Relaxed structures: HfZrTi2O8

In HfZrTi2O8, every Hf atom was replaced by Ge, Nb or Sn. Each began in the structure of HfZrTi2O8, and the atoms and the lattice relaxed within its symmetry.

HfZrTi2O8 (P-4m2), unstable to distortion according to a learned potential, relaxed in PBEsol (VASP):
{"group": "P-4m2", "cell": {"a": 3.475, "c": 10.259}, "sites": [["Hf", "1d", 0, 0, 0.5], ["O", "2g", 0, 0.5, 0.0993], ["O", "2g", 0, 0.5, 0.3385], ["O", "2g", 0, 0.5, 0.5971], ["O", "2g", 0, 0.5, 0.8362], ["Ti", "2f", 0.5, 0.5, 0.2511], ["Zr", "1a", 0, 0, 0]]}

GeZrTi2O8 (P-4m2), unstable to distortion according to a learned potential, relaxed in PBEsol (VASP):
{"group": "P-4m2", "cell": {"a": 3.398, "c": 10.461}, "sites": [["Ge", "1d", 0, 0, 0.5], ["O", "2g", 0, 0.5, 0.0974], ["O", "2g", 0, 0.5, 0.3343], ["O", "2g", 0, 0.5, 0.581], ["O", "2g", 0, 0.5, 0.8299], ["Ti", "2f", 0.5, 0.5, 0.2529], ["Zr", "1a", 0, 0, 0]]}

GeZrTi2O8 (P-4m2), held on the lattice of HfZrTi2O8, relaxed in PBEsol (VASP):
{"group": "P-4m2", "cell": {"a": 3.475, "c": 10.259}, "sites": [["Ge", "1d", 0, 0, 0.5], ["O", "2g", 0, 0.5, 0.0964], ["O", "2g", 0, 0.5, 0.3344], ["O", "2g", 0, 0.5, 0.5824], ["O", "2g", 0, 0.5, 0.8303], ["Ti", "2f", 0.5, 0.5, 0.2527], ["Zr", "1a", 0, 0, 0]]}
